Relaxed structures: HfO2

Films of HfO2 with (001) faces were cut to different thicknesses. Each has the bulk's composition, and bare surfaces. The in-plane lattice was held at the bulk's, and all atoms relaxed.

The (001) surface of HfO2 (Pnma), 6.5 Å film, relaxed in r2SCAN (VASP):
12
Lattice="5.5183 0 0 0 3.2996 0 0 0 18.3131" pbc="T T F"
O 0.392 2.475 6.242
O 3.349 0.825 6.761
Hf 1.326 0.825 6.96
Hf 4.126 2.475 7.9
O 5.343 0.825 8.279
O 2.018 2.475 8.289
O 2.584 0.825 10.034
O 4.777 2.475 10.024
Hf 1.367 2.475 10.413
Hf 4.086 0.825 11.353
O 0.59 0.825 11.552
O 3.151 2.475 12.071

The (001) surface of HfO2 (Pnma), 6.5 Å film, relaxed in PBE (VASP):
12
Lattice="5.5531 0 0 0 3.3315 0 0 0 18.3131" pbc="T T F"
O 0.653 2.499 5.948
Hf 1.307 0.833 6.821
O 3.351 0.833 6.82
Hf 4.028 2.499 8.005
O 5.365 0.833 8.185
O 1.955 2.499 8.306
O 4.732 2.499 10.007
O 2.588 0.833 10.128
Hf 1.252 2.499 10.308
O 0.575 0.833 11.493
Hf 4.083 0.833 11.492
O 3.43 2.499 12.365

The (001) surface of HfO2 (Pnma), 9.8 Å film, relaxed in r2SCAN (VASP):
18
Lattice="5.5183 0 0 0 3.2996 0 0 0 21.565" pbc="T T F"
O 0.305 2.475 5.936
Hf 0.978 0.825 6.787
O 3.014 0.825 6.81
Hf 3.699 2.475 8.026
O 5.015 0.825 8.167
O 1.613 2.475 8.227
O 2.773 0.825 9.736
Hf 1.363 2.475 10.245
O 4.774 2.475 10.181
Hf 4.156 0.825 11.32
O 0.744 0.825 11.384
O 2.746 2.475 11.829
O 3.906 0.825 13.338
O 0.503 2.475 13.398
Hf 1.819 0.825 13.539
O 2.504 2.475 14.755
Hf 4.541 2.475 14.778
O 5.214 0.825 15.629

The (001) surface of HfO2 (Pnma), 9.8 Å film, relaxed in PBE (VASP):
18
Lattice="5.5531 0 0 0 3.3315 0 0 0 21.565" pbc="T T F"
O 0.369 2.499 5.839
Hf 0.979 0.833 6.728
O 3.022 0.833 6.772
Hf 3.704 2.499 8.002
O 5.031 0.833 8.11
O 1.612 2.499 8.21
O 2.786 0.833 9.731
Hf 1.371 2.499 10.242
O 4.807 2.499 10.171
Hf 4.182 0.833 11.323
O 0.746 0.833 11.394
O 2.767 2.499 11.834
O 3.941 0.833 13.355
O 0.522 2.499 13.455
Hf 1.849 0.833 13.563
O 2.531 2.499 14.793
Hf 4.574 2.499 14.837
O 5.184 0.833 15.726

The (001) surface of HfO2 (Pnma), 13.0 Å film, relaxed in r2SCAN (VASP):
24
Lattice="5.5183 0 0 0 3.2996 0 0 0 24.8169" pbc="T T F"
O 0.648 2.475 5.912
Hf 1.264 0.825 6.801
O 3.318 0.825 6.914
Hf 3.934 2.475 8.148
O 1.862 2.475 8.207
O 5.335 0.825 8.272
O 2.881 0.825 9.796
Hf 1.409 2.475 10.169
O 4.784 2.475 10.22
O 0.791 0.825 11.291
Hf 4.18 0.825 11.447
O 2.702 2.475 11.847
O 5.461 2.475 12.97
Hf 1.421 0.825 13.37
O 3.55 0.825 13.526
O 2.025 2.475 14.597
Hf 4.168 2.475 14.648
O 0.122 0.825 15.021
O 2.576 0.825 16.545
O 4.622 2.475 16.61
Hf 1.175 2.475 16.669
O 0.559 0.825 17.903
Hf 4.023 0.825 18.016
O 3.407 2.475 18.905

The (001) surface of HfO2 (Pnma), 13.0 Å film, relaxed in PBE (VASP):
24
Lattice="5.5531 0 0 0 3.3315 0 0 0 24.8169" pbc="T T F"
O 0.674 2.499 5.809
Hf 1.245 0.833 6.723
O 3.299 0.833 6.839
Hf 3.935 2.499 8.083
O 5.321 0.833 8.173
O 1.846 2.499 8.175
O 2.909 0.833 9.763
Hf 1.441 2.499 10.159
O 4.843 2.499 10.18
O 0.816 0.833 11.292
Hf 4.22 0.833 11.417
O 2.769 2.499 11.821
O 5.545 2.499 12.996
Hf 1.443 0.833 13.4
O 3.593 0.833 13.525
O 2.067 2.499 14.637
Hf 4.218 2.499 14.658
O 0.132 0.833 15.054
O 2.545 0.833 16.644
O 4.622 2.499 16.642
Hf 1.159 2.499 16.734
O 0.523 0.833 17.978
Hf 4.021 0.833 18.093
O 3.451 2.499 19.007
